Relaxed structures: SrLiSn

In SrLiSn, a fraction x of the Li atoms was replaced by Au. Every composition used one cell of 9 atoms with 3 of these sites, and the atoms and the lattice relaxed.

SrLiSn (P-6m2), relaxed in r2SCAN:
{"group": "P-6m2", "cell": {"a": 5.068, "c": 3.844}, "sites": [["Li", "1d", "1/3", "2/3", 0.5], ["Sn", "1f", "2/3", "1/3", 0.5], ["Sr", "1a", 0, 0, 0]]}

SrLiSn (P-6m2), relaxed in r2SCAN+SOC:
{"group": "P-6m2", "cell": {"a": 5.061, "c": 3.853}, "sites": [["Li", "1d", "1/3", "2/3", 0.5], ["Sn", "1f", "2/3", "1/3", 0.5], ["Sr", "1a", 0, 0, 0]]}

SrLiSn (P-6m2), relaxed in HSE06:
{"group": "P-6m2", "cell": {"a": 5.072, "c": 3.824}, "sites": [["Li", "1d", "1/3", "2/3", 0.5], ["Sn", "1f", "2/3", "1/3", 0.5], ["Sr", "1a", 0, 0, 0]]}

Sr3Li2AuSn3 (R32), unstable to distortion according to a learned potential, relaxed in PBEsol:
{"group": "R32", "cell": {"a": 8.555, "c": 11.337}, "sites": [["Au", "3b", 0, 0, 0.5], ["Li", "6c", 0, 0, 0.1727], ["Sn", "9e", 0, 0.3314, 0.5], ["Sr", "9d", 0, 0.6633, 0]]}

Sr3Li2AuSn3 (R32), unstable to distortion according to a learned potential, relaxed in r2SCAN+SOC:
{"group": "R32", "cell": {"a": 8.599, "c": 11.674}, "sites": [["Au", "3b", 0, 0, 0.5], ["Li", "6c", 0, 0, 0.1693], ["Sn", "9e", 0, 0.3315, 0.5], ["Sr", "9d", 0, 0.6614, 0]]}

Sr3Li2AuSn3 (R32), unstable to distortion according to a learned potential, relaxed in HSE06:
{"group": "R32", "cell": {"a": 8.648, "c": 11.538}, "sites": [["Au", "3a", 0, 0, 0], ["Li", "6c", 0, 0, 0.3301], ["Sn", "9d", 0, 0.3314, 0], ["Sr", "9e", 0, 0.6628, 0.5]]}

Sr3LiAu2Sn3 (R32), unstable to distortion according to a learned potential, relaxed in PBEsol:
{"group": "R32", "cell": {"a": 8.422, "c": 11.52}, "sites": [["Au", "6c", 0, 0, 0.3309], ["Li", "3a", 0, 0, 0], ["Sn", "9d", 0, 0.333, 0], ["Sr", "9e", 0, 0.6721, 0.5]]}

Sr3LiAu2Sn3 (R32), unstable to distortion according to a learned potential, relaxed in HSE06:
{"group": "R32", "cell": {"a": 8.512, "c": 11.735}, "sites": [["Au", "6c", 0, 0, 0.3309], ["Li", "3a", 0, 0, 0], ["Sn", "9d", 0, 0.3336, 0], ["Sr", "9e", 0, 0.6716, 0.5]]}

SrAuSn (P-6m2), relaxed in r2SCAN:
{"group": "P-6m2", "cell": {"a": 4.826, "c": 4.057}, "sites": [["Au", "1d", "1/3", "2/3", 0.5], ["Sn", "1f", "2/3", "1/3", 0.5], ["Sr", "1a", 0, 0, 0]]}

SrAuSn (P-6m2), relaxed in PBEsol:
{"group": "P-6m2", "cell": {"a": 4.814, "c": 3.893}, "sites": [["Au", "1d", "1/3", "2/3", 0.5], ["Sn", "1f", "2/3", "1/3", 0.5], ["Sr", "1a", 0, 0, 0]]}

SrAuSn (P-6m2), relaxed in r2SCAN+SOC:
{"group": "P-6m2", "cell": {"a": 4.799, "c": 4.092}, "sites": [["Au", "1d", "1/3", "2/3", 0.5], ["Sn", "1f", "2/3", "1/3", 0.5], ["Sr", "1a", 0, 0, 0]]}

SrAuSn (P-6m2), relaxed in HSE06:
{"group": "P-6m2", "cell": {"a": 4.858, "c": 3.979}, "sites": [["Au", "1d", "1/3", "2/3", 0.5], ["Sn", "1f", "2/3", "1/3", 0.5], ["Sr", "1a", 0, 0, 0]]}
